Relaxed structures: W6GaAl

A uniaxial stress strained W6GaAl along [110]. Positive strain is tensile. The atoms and the rest of the lattice relaxed, so that the only stress is the imposed one.

W6GaAl (Pm-3), -2.4% uniaxial strain along [110], relaxed in PBEsol (VASP):
{"group": "P2/m", "cell": {"a": 4.923, "b": 4.971, "c": 4.923, "beta": 92.02}, "sites": [["Al", "1h", 0.5, 0.5, 0.5], ["Ga", "1a", 0, 0, 0], ["W", "2j", 0.5, 0.2503, 0], ["W", "2m", 0.2504, 0, 0.5011], ["W", "2n", 0.0013, 0.5, 0.7498]]}

W6GaAl (Pm-3), -1.2% uniaxial strain along [110], relaxed in PBEsol (VASP):
{"group": "P2/m", "cell": {"a": 4.938, "b": 4.963, "c": 4.939, "beta": 91.0}, "sites": [["Al", "1h", 0.5, 0.5, 0.5], ["Ga", "1a", 0, 0, 0], ["W", "2j", 0.5, 0.2503, 0], ["W", "2m", 0.2504, 0, 0.5005], ["W", "2n", 0.0007, 0.5, 0.7498]]}

W6GaAl (Pm-3), +1.2% uniaxial strain along [110], relaxed in PBEsol (VASP):
{"group": "P2/m", "cell": {"a": 4.972, "b": 4.946, "c": 4.972, "beta": 90.98}, "sites": [["Al", "1h", 0.5, 0.5, 0.5], ["Ga", "1a", 0, 0, 0], ["W", "2j", 0.5, 0.2503, 0], ["W", "2m", 0.2502, 0, 0.5005], ["W", "2n", 0.0006, 0.5, 0.7496]]}

W6GaAl (Pm-3), +2.4% uniaxial strain along [110], relaxed in PBEsol (VASP):
{"group": "P2/m", "cell": {"a": 4.99, "b": 4.938, "c": 4.99, "beta": 91.94}, "sites": [["Al", "1h", 0.5, 0.5, 0.5], ["Ga", "1a", 0, 0, 0], ["W", "2j", 0.5, 0.2503, 0], ["W", "2m", 0.2501, 0, 0.501], ["W", "2n", 0.0012, 0.5, 0.7495]]}

W6GaAl (Pm-3), +2.4% uniaxial strain along [110], other dimensions held, relaxed in PBEsol (VASP):
{"group": "P2/m", "cell": {"a": 5.014, "b": 4.955, "c": 5.014, "beta": 91.36}, "sites": [["Al", "1h", 0.5, 0.5, 0.5], ["Ga", "1a", 0, 0, 0], ["W", "2j", 0.5, 0.2503, 0], ["W", "2m", 0.2501, 0, 0.5008], ["W", "2n", 0.001, 0.5, 0.7495]]}
